Relaxed structures: Hf16AgAu15In16

A second Ag atom was put on Au sites at different distances from the first, in Ag-doped HfAuIn. All runs used one cell of 48 atoms, in which the atoms and the lattice relaxed.

Hf16AgAu15In16 (I-43m), relaxed in HSE06:
{"group": "I-43m", "cell": {"a": 12.87}, "sites": [["Ag", "2a", 0, 0, 0], ["Au", "6b", 0, 0, 0.5], ["Au", "24g", 0, 0.2501, 0.2501], ["Hf", "8c", 0.126, 0.126, 0.126], ["Hf", "24g", 0.1251, 0.1251, 0.6252], ["In", "8c", 0.1239, 0.1239, 0.8761], ["In", "24g", 0.1248, 0.3751, 0.6249]]}

Hf16AgAu15In16 (I-43m), relaxed in PBEsol:
{"group": "I-43m", "cell": {"a": 12.781}, "sites": [["Ag", "2a", 0, 0, 0], ["Au", "6b", 0, 0, 0.5], ["Au", "24g", 0.0001, 0.25, 0.75], ["Hf", "8c", 0.1258, 0.1258, 0.1258], ["Hf", "24g", 0.1251, 0.1251, 0.6252], ["In", "8c", 0.1237, 0.1237, 0.8763], ["In", "24g", 0.1249, 0.3751, 0.6249]]}

Hf16AgAu15In16 (I-43m), relaxed in r2SCAN:
{"group": "I-43m", "cell": {"a": 12.86}, "sites": [["Ag", "2a", 0, 0, 0], ["Au", "6b", 0, 0, 0.5], ["Au", "24g", 0.0001, 0.2501, 0.7499], ["Hf", "8c", 0.1259, 0.1259, 0.1259], ["Hf", "24g", 0.1251, 0.1251, 0.6252], ["In", "8c", 0.1237, 0.1237, 0.8763], ["In", "24g", 0.1249, 0.3751, 0.6249]]}

Hf8AgAu7In8 (Fmm2), close pair, relaxed in HSE06:
{"group": "Fmm2", "cell": {"a": 18.201, "b": 18.202, "c": 12.871}, "sites": [["Ag", "8d", 0.125, 0, 0.6251], ["Au", "8c", 0, 0.1251, 0.3748], ["Au", "8c", 0, 0.1251, 0.8752], ["Au", "8d", 0.1249, 0, 0.125], ["Au", "16e", 0.125, 0.2499, 0.125], ["Au", "16e", 0.25, 0.1251, 0.375], ["Hf", "4a", 0, 0, 0.498], ["Hf", "4a", 0, 0, 0.9995], ["Hf", "8b", 0.25, 0.25, 0.4998], ["Hf", "8c", 0, 0.2499, 0.4998], ["Hf", "8d", 0.2492, 0, 0.9988], ["Hf", "16e", 0.1249, 0.1258, 0.7511], ["Hf", "16e", 0.1251, 0.1249, 0.2503], ["In", "4a", 0, 0, 0.2496], ["In", "4a", 0, 0, 0.7479], ["In", "8b", 0.25, 0.25, 0.2498], ["In", "8c", 0, 0.2499, 0.2498], ["In", "8d", 0.249, 0, 0.7487], ["In", "16e", 0.125, 0.125, 0.0003], ["In", "16e", 0.125, 0.124, 0.5012]]}

Hf8AgAu7In8 (Fmm2), close pair, relaxed in PBEsol:
{"group": "Fmm2", "cell": {"a": 18.074, "b": 18.075, "c": 12.781}, "sites": [["Ag", "8d", 0.125, 0, 0.1248], ["Au", "8c", 0, 0.1249, 0.8749], ["Au", "8c", 0, 0.1251, 0.3751], ["Au", "8d", 0.125, 0, 0.6249], ["Au", "16e", 0.125, 0.25, 0.6251], ["Au", "16e", 0.2499, 0.125, 0.375], ["Hf", "4a", 0, 0, 0.2517], ["Hf", "4a", 0, 0, 0.7503], ["Hf", "8b", 0.25, 0.25, 0.2502], ["Hf", "8c", 0, 0.2499, 0.2502], ["Hf", "8d", 0.2493, 0, 0.751], ["Hf", "16e", 0.125, 0.1257, 0.999], ["Hf", "16e", 0.125, 0.125, 0.4997], ["In", "4a", 0, 0, 0.0025], ["In", "4a", 0, 0, 0.5002], ["In", "8b", 0.25, 0.25, 0.0002], ["In", "8c", 0, 0.25, 0.5002], ["In", "8d", 0.2488, 0, 0.0014], ["In", "16e", 0.125, 0.125, 0.7498], ["In", "16e", 0.125, 0.1238, 0.2486]]}

Hf8AgAu7In8 (Fmm2), close pair, relaxed in r2SCAN:
{"group": "Fmm2", "cell": {"a": 18.187, "b": 18.188, "c": 12.861}, "sites": [["Ag", "8d", 0.125, 0, 0.6251], ["Au", "8c", 0, 0.125, 0.8752], ["Au", "8c", 0, 0.1252, 0.3748], ["Au", "8d", 0.1249, 0, 0.1251], ["Au", "16e", 0.125, 0.2499, 0.1249], ["Au", "16e", 0.2499, 0.1251, 0.375], ["Hf", "4a", 0, 0, 0.4981], ["Hf", "4a", 0, 0, 0.9996], ["Hf", "8b", 0.25, 0.25, 0.4998], ["Hf", "8c", 0, 0.2499, 0.4997], ["Hf", "8d", 0.2492, 0, 0.9989], ["Hf", "16e", 0.125, 0.1258, 0.7511], ["Hf", "16e", 0.125, 0.125, 0.2503], ["In", "4a", 0, 0, 0.2497], ["In", "4a", 0, 0, 0.7475], ["In", "8b", 0.25, 0.25, 0.2498], ["In", "8c", 0, 0.25, 0.2498], ["In", "8d", 0.2488, 0, 0.7486], ["In", "16e", 0.125, 0.125, 0.0002], ["In", "16e", 0.125, 0.1238, 0.5014]]}

Hf8AgAu7In8 (P-4m2), far pair, relaxed in HSE06:
{"group": "P-4m2", "cell": {"a": 9.101, "c": 6.435}, "sites": [["Ag", "1a", 0, 0, 0], ["Au", "1b", 0.5, 0.5, 0], ["Au", "2g", 0, 0.5, 0], ["Au", "4i", 0.2502, 0.2502, 0.5], ["Hf", "4j", 0, 0.2522, 0.2524], ["Hf", "4k", 0.2493, 0.5, 0.7495], ["In", "4j", 0, 0.2477, 0.7525], ["In", "4k", 0.2505, 0.5, 0.2496]]}

Hf8AgAu7In8 (P-4m2), far pair, relaxed in PBEsol:
{"group": "P-4m2", "cell": {"a": 9.038, "c": 6.39}, "sites": [["Ag", "1a", 0, 0, 0], ["Au", "1b", 0.5, 0.5, 0], ["Au", "2g", 0, 0.5, 0.9996], ["Au", "4i", 0.2501, 0.2501, 0.5], ["Hf", "4j", 0, 0.2519, 0.2521], ["Hf", "4k", 0.2494, 0.5, 0.7495], ["In", "4j", 0, 0.2473, 0.7528], ["In", "4k", 0.2504, 0.5, 0.2497]]}

Hf8AgAu7In8 (P-4m2), far pair, relaxed in r2SCAN:
{"group": "P-4m2", "cell": {"a": 9.094, "c": 6.43}, "sites": [["Ag", "1a", 0, 0, 0], ["Au", "1b", 0.5, 0.5, 0], ["Au", "2g", 0, 0.5, 0.9997], ["Au", "4i", 0.2501, 0.2501, 0.5], ["Hf", "4j", 0, 0.2522, 0.2524], ["Hf", "4k", 0.2493, 0.5, 0.7495], ["In", "4j", 0, 0.2473, 0.7528], ["In", "4k", 0.2505, 0.5, 0.2496]]}
